Computed properties of GdNb2O6 (C2/m)

GdNb2O6 was built from GdV2O6 (C2/m) by replacing V by Nb.

Method
The geometry is from PBEsol (VASP, 520 eV cutoff) under symmetry constraints. Single-point runs followed with r2SCAN (VASP). Values from the machine-learned potential SevenNet-0 follow a separate relaxation.

Computing times, on virtual CPUs of a shared Intel Xeon server
Method | k-points | One run
PBEsol (VASP) | 9×9×5 | not given
r2SCAN (VASP) | 9×9×5 | not given
HSE06 (VASP) | 5×5×3 | not given
SevenNet-0 | n/a | under 1 s on 1 CPU
PBEsol+DMFT (w2dynamics) | 10×10×6 | 34 min on 8 CPUs
One run is the wall time to compute the 9-atom cell from scratch, at fixed geometry with those k-points, plus any analysis of its bands, orbitals and charges, which differs between methods. DMFT's k-points and times are for primitive cells, which can have fewer atoms, and one run covers its bands and all the iterations of its loop.

PBEsol: Without U the 4f levels lie too near the Fermi level. r2SCAN: Without U the 4f levels lie too near the Fermi level. The density of states is a broadened average over interpolated bands, and can be 20% or more from the value at the Fermi level itself. The spins were started parallel, and another order may lie lower. A review of the runs doubts the spin moment per atom from PBEsol (VASP) and HSE06 (VASP), as a missing or small moment may come from starting with too little spin, or none.

Properties
Formation energy (eV/atom): PBEsol gives −2.881
Spin moment per atom (μB): PBEsol gives 0.67, r2SCAN gives 0.89
Volume per atom (Å³): PBEsol gives 16.57, SevenNet-0 gives 18.10
Bulk modulus (GPa): SevenNet-0 gives 78
Density of states at E_F (states/eV per atom): PBEsol gives 0.51, r2SCAN gives 0.45

It has no band gap in PBEsol, and the states at the Fermi level are mainly Nb d and Gd f. Dynamical mean-field theory (PBEsol+DMFT in w2dynamics; U = 3.1 eV and J = 0.48 eV on Nb d; a static U of 8 eV on O p; no 4f states) describes the paramagnet at 600 K. Such results depend on U and J, and some true Mott insulators stay metals. The paramagnet is a metal whose quasiparticles are damped, so its mass enhancement is rough. It has a mass enhancement of 1.5 and no large unscreened d moment.

Stability
At 0 K, SevenNet-0 finds it unstable, with imaginary vibration in a supercell of 72 atoms (down to 28i cm⁻¹).

Structure
data_GdNb2O6
_symmetry_space_group_name_H-M 'C2/m'
_symmetry_Int_Tables_number 12
_cell_length_a 10.813
_cell_length_b 3.792
_cell_length_c 7.46
_cell_angle_alpha 90
_cell_angle_beta 102.83
_cell_angle_gamma 90
loop_
_atom_site_label
_atom_site_fract_x
_atom_site_fract_y
_atom_site_fract_z
O1 0.0966 0 0.7582
O2 0.2313 0 0.3924
O3 0.6188 0 0.1185
Nb1 0.2413 0 0.6792
Gd1 0 0 0